Relaxed structures: Bi2S3

Hydrostatic pressure was applied to Bi2S3. The atoms and the lattice relaxed at each pressure.

Bi2S3 (Pnma), at 2 GPa, relaxed in r2SCAN+D3(BJ) (VASP):
{"group": "Pnma", "cell": {"a": 11.066, "b": 3.951, "c": 10.905}, "sites": [["Bi", "4c", 0.0063, 0.25, 0.175], ["Bi", "4c", 0.1662, 0.75, 0.4679], ["S", "4c", 0.0504, 0.25, 0.6291], ["S", "4c", 0.1222, 0.75, 0.0581], ["S", "4c", 0.2178, 0.25, 0.304]]}

Bi2S3 (Pnma), at 2 GPa, relaxed in rev-vdW-DF2 (VASP):
{"group": "Pnma", "cell": {"a": 11.049, "b": 3.966, "c": 10.89}, "sites": [["Bi", "4c", 0.0009, 0.25, 0.175], ["Bi", "4c", 0.1694, 0.75, 0.4683], ["S", "4c", 0.0511, 0.25, 0.6297], ["S", "4c", 0.1232, 0.75, 0.0582], ["S", "4c", 0.22, 0.25, 0.3018]]}

Bi2S3 (Pnma), at 4 GPa, relaxed in r2SCAN+D3(BJ) (VASP):
{"group": "Pnma", "cell": {"a": 10.899, "b": 3.92, "c": 10.769}, "sites": [["Bi", "4c", 0.0011, 0.25, 0.1755], ["Bi", "4c", 0.1701, 0.75, 0.4689], ["S", "4c", 0.0509, 0.25, 0.6291], ["S", "4c", 0.1227, 0.75, 0.0587], ["S", "4c", 0.2199, 0.25, 0.3018]]}

Bi2S3 (Pnma), at 4 GPa, relaxed in rev-vdW-DF2 (VASP):
{"group": "Pnma", "cell": {"a": 10.916, "b": 3.932, "c": 10.75}, "sites": [["Bi", "4c", 0.0034, 0.75, 0.8244], ["Bi", "4c", 0.1729, 0.75, 0.4693], ["S", "4c", 0.0515, 0.25, 0.6295], ["S", "4c", 0.1241, 0.75, 0.0588], ["S", "4c", 0.2215, 0.25, 0.2994]]}

Bi2S3 (Pnma), at 6 GPa, relaxed in r2SCAN+D3(BJ) (VASP):
{"group": "Pnma", "cell": {"a": 10.787, "b": 3.892, "c": 10.651}, "sites": [["Bi", "4c", 0.0023, 0.75, 0.824], ["Bi", "4c", 0.1731, 0.75, 0.4699], ["S", "4c", 0.0512, 0.25, 0.629], ["S", "4c", 0.1234, 0.75, 0.0591], ["S", "4c", 0.2212, 0.25, 0.3]]}

Bi2S3 (Pnma), at 6 GPa, relaxed in rev-vdW-DF2 (VASP):
{"group": "Pnma", "cell": {"a": 10.823, "b": 3.902, "c": 10.626}, "sites": [["Bi", "4c", 0.0064, 0.75, 0.8238], ["Bi", "4c", 0.1757, 0.75, 0.4703], ["S", "4c", 0.0516, 0.25, 0.6291], ["S", "4c", 0.1248, 0.75, 0.0594], ["S", "4c", 0.2224, 0.25, 0.2973]]}
